Relaxed structures: ZrNi

Biaxial strain was applied to ZrNi in the (001) plane. Positive strain is tensile. The atoms and the rest of the lattice relaxed, so that the only stress is the imposed one.

ZrNi (Cmcm), -0.8% biaxial strain in the (001) plane, relaxed in r2SCAN (VASP):
{"group": "Cmcm", "cell": {"a": 3.244, "b": 9.924, "c": 4.08}, "sites": [["Ni", "4c", 0, 0.0832, 0.25], ["Zr", "4c", 0, 0.3616, 0.25]]}

ZrNi (Cmcm), -0.8% biaxial strain in the (001) plane, relaxed in PBEsol (VASP):
{"group": "Cmcm", "cell": {"a": 3.233, "b": 9.788, "c": 4.059}, "sites": [["Ni", "4c", 0, 0.0826, 0.75], ["Zr", "4c", 0, 0.3609, 0.75]]}

ZrNi (Cmcm), -1.6% biaxial strain in the (001) plane, relaxed in r2SCAN (VASP):
{"group": "Cmcm", "cell": {"a": 3.218, "b": 9.844, "c": 4.119}, "sites": [["Ni", "4c", 0, 0.0832, 0.25], ["Zr", "4c", 0, 0.3614, 0.25]]}

ZrNi (Cmcm), -1.6% biaxial strain in the (001) plane, relaxed in PBEsol (VASP):
{"group": "Cmcm", "cell": {"a": 3.206, "b": 9.709, "c": 4.099}, "sites": [["Ni", "4c", 0, 0.0825, 0.25], ["Zr", "4c", 0, 0.3606, 0.25]]}

ZrNi (Cmcm), -2.4% biaxial strain in the (001) plane, relaxed in r2SCAN (VASP):
{"group": "Cmcm", "cell": {"a": 3.191, "b": 9.763, "c": 4.16}, "sites": [["Ni", "4c", 0, 0.0831, 0.75], ["Zr", "4c", 0, 0.3611, 0.75]]}

ZrNi (Cmcm), -2.4% biaxial strain in the (001) plane, relaxed in PBEsol (VASP):
{"group": "Cmcm", "cell": {"a": 3.18, "b": 9.63, "c": 4.141}, "sites": [["Ni", "4c", 0, 0.0822, 0.25], ["Zr", "4c", 0, 0.3602, 0.25]]}

ZrNi (Cmcm), -2.4% biaxial strain in the (001) plane, other dimensions held, relaxed in r2SCAN (VASP):
{"group": "Cmcm", "cell": {"a": 3.191, "b": 9.763, "c": 4.044}, "sites": [["Ni", "4c", 0, 0.0836, 0.75], ["Zr", "4c", 0, 0.3608, 0.75]]}

ZrNi (Cmcm), -2.4% biaxial strain in the (001) plane, other dimensions held, relaxed in PBEsol (VASP):
{"group": "Cmcm", "cell": {"a": 3.18, "b": 9.63, "c": 4.02}, "sites": [["Ni", "4c", 0, 0.0829, 0.25], ["Zr", "4c", 0, 0.3599, 0.25]]}
